Relaxed structures: YTiGe

In YTiGe, every Ti atom was replaced by Zr, Hf or Ta. Each began in the structure of YTiGe, and the atoms and the lattice relaxed within its symmetry.

YTiGe (P4/nmm), relaxed in r2SCAN (our DFT code):
{"group": "P4/nmm", "origin": 2, "cell": {"a": 4.058, "c": 7.653}, "sites": [["Ge", "2c", 0.25, 0.25, 0.2428], ["Ti", "2a", 0.25, 0.75, 0], ["Y", "2c", 0.25, 0.25, 0.658]]}

YTiGe (P4/nmm), relaxed in GAM (VASP):
{"group": "P4/nmm", "origin": 2, "cell": {"a": 4.054, "c": 7.697}, "sites": [["Ge", "2c", 0.25, 0.25, 0.2427], ["Ti", "2a", 0.25, 0.75, 0], ["Y", "2c", 0.25, 0.25, 0.6561]]}

YTiGe (P4/nmm), relaxed in HSE06 (our DFT code):
{"group": "P4/nmm", "origin": 2, "cell": {"a": 4.056, "c": 7.629}, "sites": [["Ge", "2c", 0.25, 0.25, 0.241], ["Ti", "2a", 0.25, 0.75, 0], ["Y", "2c", 0.25, 0.25, 0.6582]]}

YZrGe (P4/nmm), relaxed in PBEsol (our DFT code):
{"group": "P4/nmm", "origin": 2, "cell": {"a": 4.135, "c": 7.85}, "sites": [["Ge", "2c", 0.25, 0.25, 0.2626], ["Y", "2c", 0.25, 0.25, 0.6509], ["Zr", "2a", 0.25, 0.75, 0]]}

YZrGe (P4/nmm), relaxed in GAM (VASP):
{"group": "P4/nmm", "origin": 2, "cell": {"a": 4.206, "c": 7.956}, "sites": [["Ge", "2c", 0.25, 0.25, 0.2585], ["Y", "2c", 0.25, 0.25, 0.6523], ["Zr", "2a", 0.25, 0.75, 0]]}

YHfGe (P4/nmm), relaxed in PBEsol (our DFT code):
{"group": "P4/nmm", "origin": 2, "cell": {"a": 4.128, "c": 7.785}, "sites": [["Ge", "2c", 0.25, 0.25, 0.26], ["Hf", "2a", 0.25, 0.75, 0], ["Y", "2c", 0.25, 0.25, 0.6533]]}

YHfGe (P4/nmm), relaxed in GAM (VASP):
{"group": "P4/nmm", "origin": 2, "cell": {"a": 4.192, "c": 7.872}, "sites": [["Ge", "2c", 0.25, 0.25, 0.256], ["Hf", "2a", 0.25, 0.75, 0], ["Y", "2c", 0.25, 0.25, 0.6543]]}

YTaGe (P4/nmm), relaxed in GAM (VASP):
{"group": "P4/nmm", "origin": 2, "cell": {"a": 4.033, "c": 7.78}, "sites": [["Ge", "2c", 0.25, 0.25, 0.2475], ["Ta", "2a", 0.25, 0.75, 0], ["Y", "2c", 0.25, 0.25, 0.6527]]}

YHfGe (P4/nmm), held on the lattice of YTiGe, relaxed in r2SCAN (our DFT code):
{"group": "P4/nmm", "origin": 2, "cell": {"a": 4.057, "c": 7.654}, "sites": [["Ge", "2c", 0.25, 0.25, 0.2625], ["Hf", "2a", 0.25, 0.75, 0], ["Y", "2c", 0.25, 0.25, 0.6512]]}

YHfGe (P4/nmm), held on the lattice of YTiGe, relaxed in PBEsol (our DFT code):
{"group": "P4/nmm", "origin": 2, "cell": {"a": 4.012, "c": 7.587}, "sites": [["Ge", "2c", 0.25, 0.25, 0.2637], ["Hf", "2a", 0.25, 0.75, 0], ["Y", "2c", 0.25, 0.25, 0.6498]]}

YHfGe (P4/nmm), held on the lattice of YTiGe, relaxed in GAM (VASP):
{"group": "P4/nmm", "origin": 2, "cell": {"a": 4.054, "c": 7.697}, "sites": [["Ge", "2c", 0.25, 0.25, 0.2599], ["Hf", "2a", 0.25, 0.75, 0], ["Y", "2c", 0.25, 0.25, 0.6506]]}
